Relaxed structures: Ti3Ta3Al2C4

In Ti3Ta3Al2C4, every Ta atom was replaced by V, Cr, Nb or Mo. Each began in the structure of Ti3Ta3Al2C4, and the atoms and the lattice relaxed within its symmetry.

Ti3Cr3Al2C4 (P-3m1), held on the lattice of Ti3Ta3Al2C4, spin-polarized, relaxed in PBEsol:
{"group": "P-3m1", "cell": {"a": 3.077, "c": 18.614}, "sites": [["Al", "2c", 0, 0, 0.243], ["C", "2d", "1/3", "2/3", 0.0722], ["C", "2d", "1/3", "2/3", 0.4376], ["Cr", "1b", 0, 0, 0.5], ["Cr", "2d", "1/3", "2/3", 0.8788], ["Ti", "1a", 0, 0, 0], ["Ti", "2d", "1/3", "2/3", 0.6202]]}
